Monoclinic PtPdTe2S2 from first principles

The starting structure is that of PdTe2 (P-3m1), with half of the Pd replaced by Pt and half of the Te replaced by S in one ordered arrangement.

How was it computed?
VASP relaxed the cell in r2SCAN, with PBE PAW potentials (S, Pd, Te, Pt), a 500 eV cutoff, Gaussian smearing of 0.1 eV. A copy was also relaxed with PBEsol (VASP) and the machine-learned potential PET-OMat-S.

Computing times, on virtual CPUs of a shared Intel Xeon server
Method | k-points | One run
r2SCAN (VASP) | 8×11×6 | not given
r2SCAN (GPAW) | 8×11×6 | 6.8 min on 8 CPUs
PBEsol (VASP) | 8×11×6 | not given
r2SCAN+rVV10 (VASP) | 8×11×6 | not given
PET-OMat-S | n/a | under 1 s on 1 CPU
One run is the wall time to compute the 6-atom cell from scratch, at fixed geometry with those k-points, plus any analysis of its bands, orbitals and charges, which differs between methods.

The formation energy's elemental references include the S8 molecule.

Where are the atoms?
The crystal is monoclinic (P2/m). Its primitive cell in POSCAR format:
PtPdTe2S2
1.0
5.3119 0 -0.181
0 3.7779 0
-0.2521 0 6.7521
S Pd Te Pt
2 1 2 1
Direct
0.826 0 0.3165
0.174 0 0.6835
0 0.5 0.5
0.3141 0.5 0.1518
0.6859 0.5 0.8482
0 0 0

What is known of its stability?
At 0 K, PET-OMat-S finds no imaginary vibration in a supercell of 48 atoms.

What does the calculation predict?
Formation energy (eV/atom): r2SCAN gives −0.365, PBEsol gives −0.355, PET-OMat-S gives −0.320
Volume per atom (Å³): r2SCAN gives 22.55, PBEsol gives 21.12, PET-OMat-S gives 22.88
Bulk modulus (GPa): PET-OMat-S gives 46

It has no band gap in r2SCAN.